Relaxed structures: InBP2

Biaxial strain was applied to InBP2 in the (0001) plane. Positive strain is tensile. Indices refer to the conventional cell of the ordered crystal (R3m). The atoms and the rest of the lattice relaxed, so that the only stress is the imposed one.

InBP2 (R3m), -2% biaxial strain in the (0001) plane, relaxed in PBE (GPAW):
{"group": "R3m", "cell": {"a": 3.609, "c": 19.087}, "sites": [["B", "3a", 0, 0, 0.4973], ["In", "3a", 0, 0, 0.9952], ["P", "3a", 0, 0, 0.3954], ["P", "3a", 0, 0, 0.8621]]}

InBP2 (R3m), -1% biaxial strain in the (0001) plane, relaxed in PBE (GPAW):
{"group": "R3m", "cell": {"a": 3.646, "c": 18.99}, "sites": [["B", "3a", 0, 0, 0.4971], ["In", "3a", 0, 0, 0.9959], ["P", "3a", 0, 0, 0.3948], ["P", "3a", 0, 0, 0.8622]]}

InBP2 (R3m), +1% biaxial strain in the (0001) plane, relaxed in PBE (GPAW):
{"group": "R3m", "cell": {"a": 3.72, "c": 18.828}, "sites": [["B", "3a", 0, 0, 0.5031], ["In", "3a", 0, 0, 0.0028], ["P", "3a", 0, 0, 0.1378], ["P", "3a", 0, 0, 0.6063]]}

InBP2 (R3m), +2% biaxial strain in the (0001) plane, relaxed in PBE (GPAW):
{"group": "R3m", "cell": {"a": 3.757, "c": 18.754}, "sites": [["B", "3a", 0, 0, 0.4968], ["In", "3a", 0, 0, 0.9978], ["P", "3a", 0, 0, 0.3932], ["P", "3a", 0, 0, 0.8622]]}

InBP2 (R3m), +2% biaxial strain in the (0001) plane, other dimensions held, relaxed in PBE (GPAW):
{"group": "R3m", "cell": {"a": 3.757, "c": 18.906}, "sites": [["B", "3a", 0, 0, 0.4966], ["In", "3a", 0, 0, 0.9977], ["P", "3a", 0, 0, 0.3934], ["P", "3a", 0, 0, 0.8623]]}
